Computed properties of NaPSe2 (R3m)

This crystal was built from NaBiSe2 (R3m) by replacing Bi by P.

How was it computed?
We optimised the atoms and lattice with plane-wave r2SCAN in VASP, keeping the symmetry. We then ran the hybrid HSE06 (VASP) and RPA@r2SCAN (VASP) on the result. For comparison we relaxed it with PBEsol (Quantum ESPRESSO).

Computing times, on virtual CPUs of a shared Intel Xeon server
Method | k-points | One run
r2SCAN (VASP) | 9×9×9 | not given
PBEsol (Quantum ESPRESSO) | 9×9×9 | 2.9 min on 2 CPUs
r2SCAN-L (VASP) | 9×9×9 | not given
M06-SX (VASP) | 5×5×5 | not given
HSE06 (VASP) | 4×4×4 | not given
RPA@r2SCAN (VASP) | n/a | not given
One run is the wall time to compute the 4-atom cell from scratch, at fixed geometry with those k-points, plus any analysis of its bands, orbitals and charges, which differs between methods. Semilocal runs correct the energies, forces and stresses of HSE06 (VASP) for a coarse k-mesh, and a single run's time leaves them out. The RPA's time for a cell covers about twenty starts of its program, on the primitive cell and several k-meshes, which count as one run.

A machine-learned potential finds that this structure, once disturbed, distorts and gains at least 65 meV per atom. The formation energy's elemental references include orthorhombic P. The RPA's numerical error is about 5 meV per atom in a crystal with a clear gap and 15 in one without, or at times three times that, so it doesn't resolve smaller differences. The HSE06 k-mesh is coarse, which can put its gap about 0.05 eV off.

Where are the atoms?
The crystal is trigonal (R3m). Its primitive cell in fractional coordinates:
a, b, c = 3.781, 3.781, 7.353 Å; α, β, γ = 104.9°, 90°, 60°
Na 0.9982 0.0036 0.0054
Se 0.4287 0.1426 0.7139
Se 0.2333 0.5334 0.3001
P 0.831 0.338 0.507

Na has 6 Se at 2.99 to 3.01 Å; P has 6 Se at 2.62 Å.

What does the calculation predict?
Band gap (eV): r2SCAN gives 0.49, HSE06 gives 0.76, PBEsol gives 0.22
Formation energy (eV/atom): r2SCAN gives −0.400, PBEsol gives −0.393, RPA@r2SCAN gives −0.396
Volume per atom (Å³): r2SCAN gives 21.73, PBEsol gives 21.20
Bulk modulus (GPa): PBEsol gives 49
Harmonic-mean electron mass (m_e): r2SCAN gives 0.165, HSE06 gives 0.161
Harmonic-mean hole mass (m_e): r2SCAN gives 0.60, HSE06 gives 0.56

In r2SCAN the gap is indirect; the valence edge is mainly Se p and P s; the conduction edge is mainly P p and Se s.

What is known of its stability?
At 0 K, PBEsol in the program VASP finds no imaginary vibration at the zone centre.